Monoclinic TaNb3As4 from first principles

TaNb3As4 was built from TaNb3P4 (Cm; itself made from NbP by substitution) by replacing P by As.

Method
Structure relaxed by r2SCAN in the program VASP. Relaxed separately: PBEsol (VASP) and the machine-learned potential MACE-MPA-0.

Computing times, on virtual CPUs of a shared Intel Xeon server
Method | k-points | One run
r2SCAN (VASP) | 8×8×4 | not given
r2SCAN (GPAW) | 8×8×4 | 12 min on 8 CPUs
PBEsol (VASP) | 8×8×4 | not given
revTPSS (VASP) | 8×8×4 | not given
HSE06 (PySCF) | 4×4×2 | not given
MACE-MPA-0 | n/a | under 1 s on 1 CPU
One run is the wall time to compute the 8-atom cell from scratch, at fixed geometry with those k-points, plus any analysis of its bands, orbitals and charges, which differs between methods.

Structure
data_TaNb3As4
_symmetry_space_group_name_H-M 'Cm'
_symmetry_Int_Tables_number 8
_cell_length_a 12.264
_cell_length_b 3.45
_cell_length_c 6.912
_cell_angle_alpha 90
_cell_angle_beta 106.37
_cell_angle_gamma 90
loop_
_atom_site_label
_atom_site_fract_x
_atom_site_fract_y
_atom_site_fract_z
As1 0.0825 0 0.0415
As2 0.3328 0 0.4165
As3 0.0823 0 0.5408
As4 0.3324 0 0.9161
Nb1 0.7503 0 0.1257
Nb2 0.5003 0 0.7503
Nb3 0.7501 0 0.6245
Ta1 0.4998 0 0.2498

Ta has 6 As at 2.62 to 2.63 Å; Nb has 6 As at 2.62 to 2.63 Å.

Properties
Property | r2SCAN | PBEsol | MACE-MPA-0
Formation energy (eV/atom) | −0.756 | −0.712 | −0.609
Volume per atom (Å³) | 17.54 | 17.15 | 17.47
Bulk modulus (GPa) | n/a | n/a | 185

It has no band gap in r2SCAN.

Stability
At 0 K, MACE-MPA-0 finds no imaginary vibration in a supercell of 16 atoms.